Crystal record: HfZrAg8 (C2/m)

HfZrAg8 was derived from ZrAg4 (Immm) by replacing 50% of the Zr by Ti in an ordered pattern, then replacing Ti by Hf.

We optimised the atoms and lattice with plane-wave PBEsol, keeping the symmetry. For comparison we relaxed it with the hybrid HSE06, the machine-learned potential PET-MAD-S 1.6 and r2SCAN.

Computing times, on virtual CPUs of a shared AMD EPYC server
Method | k-points | One run
PBEsol | 7×7×7 | 1.7 min on 1 CPU
r2SCAN | 7×7×7 | 66 s on 2 CPUs
HSE06 | 7×7×7 | 67 s on 16 CPUs
PET-MAD-S 1.6 | n/a | under 1 s on 1 CPU
One run is the wall time to compute the 10-atom cell from scratch, at fixed geometry with those k-points, plus any analysis of its bands, orbitals and charges, which differs between methods.

HSE06 tends to make a metal's bands too wide and its moments too large, so a GGA is often nearer to measurement. The density of states is a broadened average over interpolated bands, and can be 20% or more from the value at the Fermi level itself.

The crystal is monoclinic (C2/m). Its primitive cell in POSCAR format:
HfZrAg8
1.0
2.8987 4.1596 0
-2.8998 4.1602 0
-1.4494 -2.0798 7.2342
Hf Zr Ag
1 1 8
Direct
0 0 0
0.5 0.5 0
0.7011 0.5 0.4022
0.1997 0 0.3994
0.8003 0 0.6006
0.2989 0.5 0.5978
0.8974 0.5 0.7948
0.3969 0 0.7939
0.6031 0 0.2061
0.1026 0.5 0.2052

Property | PBEsol | HSE06 | PET-MAD-S 1.6 | r2SCAN
Formation energy (eV/atom) | −0.038 | 0.028 | −0.008 | 0.008
Volume per atom (Å³) | 17.45 | 18.39 | 18.12 | 18.03
Bulk modulus (GPa) | 122 | n/a | 105 | 110
Density of states at E_F (states/eV per atom) | 0.43 | 0.37 | n/a | 0.42
Shear modulus (GPa) | 36 | n/a | 35 | 31
Debye temperature from elasticity (K) | 238 | n/a | 233 | 219
Highest phonon at Γ (cm⁻¹) | 215 | n/a | 194 | 209

It has no band gap in PBEsol. It has none in HSE06 either.

At 0 K, PBEsol finds no imaginary vibration at the zone centre.